Orthorhombic Al6As2PSb3 from first principles

This crystal was derived from Al2AsSb (Pmm2; itself made from AlAs by substitution) by replacing 33.3% of the As by P in an ordered pattern.

Method
VASP relaxed the cell in PBEsol, with PBE PAW potentials (Al, P, As, Sb), a 370 eV cutoff, Gaussian smearing of 0.02 eV. That geometry also served for the hybrid HSE06 (VASP). A copy was also relaxed with the machine-learned potential PET-OMat-S.

Computing times, on virtual CPUs of a shared server
Method | k-points | One run
PBEsol (VASP) | 6×2×4 | 62 s on 1 CPU
r2SCAN (VASP) | 6×2×4 | 2.1 min on 2 CPUs
HSE06 (VASP) | 3×1×2 | 95 s on 1 CPU
PET-OMat-S | n/a | under 1 s on 1 CPU
One run is the wall time to compute the 12-atom cell from scratch, at fixed geometry with those k-points, plus any analysis of its bands, orbitals and charges, which differs between methods.

The formation energy's elemental references include orthorhombic P.

Structure
The crystal is orthorhombic (Pmm2). Its primitive cell in fractional coordinates:
a, b, c = 4.163, 12.576, 5.837 Å; α, β, γ = 90°, 90°, 90°
Al 0 0 0.9796
Al 0 0.3536 0.0135
Al 0.5 0.5 0.5285
Al 0 0.6464 0.0135
Al 0.5 0.8164 0.478
Al 0.5 0.1836 0.478
P 0 0.5 0.7529
As 0.5 0.6504 0.2518
As 0.5 0.3496 0.2518
Sb 0 0.1813 0.7509
Sb 0 0.8187 0.7509
Sb 0.5 0 0.2508

Properties
Band gap (eV): PBEsol gives 0.38, HSE06 gives 1.16
Formation energy (eV/atom): PBEsol gives −0.258, PET-OMat-S gives −0.301
Volume per atom (Å³): PBEsol gives 25.47, PET-OMat-S gives 26.16
Bulk modulus (GPa): PBEsol gives 63, PET-OMat-S gives 58

In PBEsol the gap is nearly direct; the valence edge is mainly Sb p.

Stability
At 0 K, PBEsol finds no imaginary vibration at the zone centre.